Computed properties of LaRhNiSnSb (P4/nmm)

The starting structure is a calculated one from the Open Quantum Materials Database.

Structure relaxed by r2SCAN in our DFT code. Also run on that structure: the hybrid HSE06 (our DFT code) and the hybrid HSE12s+SOC (our DFT code). Relaxed separately: PBEsol (our DFT code).

Computing times, on virtual CPUs of a shared AMD EPYC server
Method | k-points | One run
r2SCAN (our DFT code) | 8×8×3 | 71 s on 1 CPU
r2SCAN (VASP) | 8×8×3 | not given
PBEsol (our DFT code) | 8×8×3 | 43 s on 1 CPU
r2SCAN+rVV10 (our DFT code) | 8×8×3 | 88 s on 2 CPUs
HSE06 (our DFT code) | 8×8×3 | 81 s on 8 CPUs
HSE12s+SOC (our DFT code) | 8×8×3 | 7.7 min on 16 CPUs
PBEsol+DMFT (w2dynamics) | 8×8×4 | not given
One run is the wall time to compute the 10-atom cell from scratch, at fixed geometry with those k-points, plus any analysis of its bands, orbitals and charges, which differs between methods. DMFT's k-points and times are for primitive cells, which can have fewer atoms, and one run covers its bands and all the iterations of its loop.

The properties listed below are for a state with no moment on Ni. HSE06 tends to make a metal's bands too wide and its moments too large, so a GGA is often nearer to measurement. HSE12s+SOC tends to make a metal's bands too wide and its moments too large, so a GGA is often nearer to measurement. HSE12s is a refit of the screened hybrid HSE06, with more exact exchange of half the range. The density of states is a broadened average over interpolated bands, and can be 20% or more from the value at the Fermi level itself.

Tetragonal, P4/nmm (No. 129, origin choice 1), with a = 4.429 Å, c = 10.531 Å
Ni 2c (0, 1/2, 0.3746)
Rh 2a (0, 0, 0)
Sn 2b (0, 0, 1/2)
Sb 2c (0, 1/2, 0.1388)
La 2c (1/2, 0, 0.2488)

At 0 K, PBEsol finds no imaginary vibration at the zone centre.

Property | Method and value
Formation energy (eV/atom) | r2SCAN gives −0.811, PBEsol gives −0.785
Volume per atom (Å³) | r2SCAN gives 20.66, PBEsol gives 20.12
Bulk modulus (GPa) | PBEsol gives 119
Density of states at E_F (states/eV per atom) | r2SCAN gives 0.62, HSE06 gives 0.46, PBEsol gives 0.64, HSE12s+SOC gives 0.48
Shear modulus (GPa) | PBEsol gives 51
Debye temperature from elasticity (K) | PBEsol gives 293
Highest phonon at Γ (cm⁻¹) | PBEsol gives 251

It has no band gap in r2SCAN. It has none in HSE06 or HSE12s+SOC either. With 10×10×4 k-points in place of 8×8×3, r2SCAN gives a density of states at E_F of 0.56 states/eV per atom. The machine-learned potential SevenNet-l3i5 disagrees on the shear modulus, giving 29 GPa. Dynamical mean-field theory (PBEsol+DMFT in w2dynamics; U = 8.5 eV and J = 0.93 eV on Ni d; U = 4.5 eV and J = 0.67 eV on Rh d; a static U of 2 eV on Sb p; no 4f states) describes the paramagnet at 600 K. Such results depend on U and J, and some true Mott insulators stay metals. The paramagnet is a Fermi liquid. It has a mass enhancement of 1.2 and no large unscreened d moment.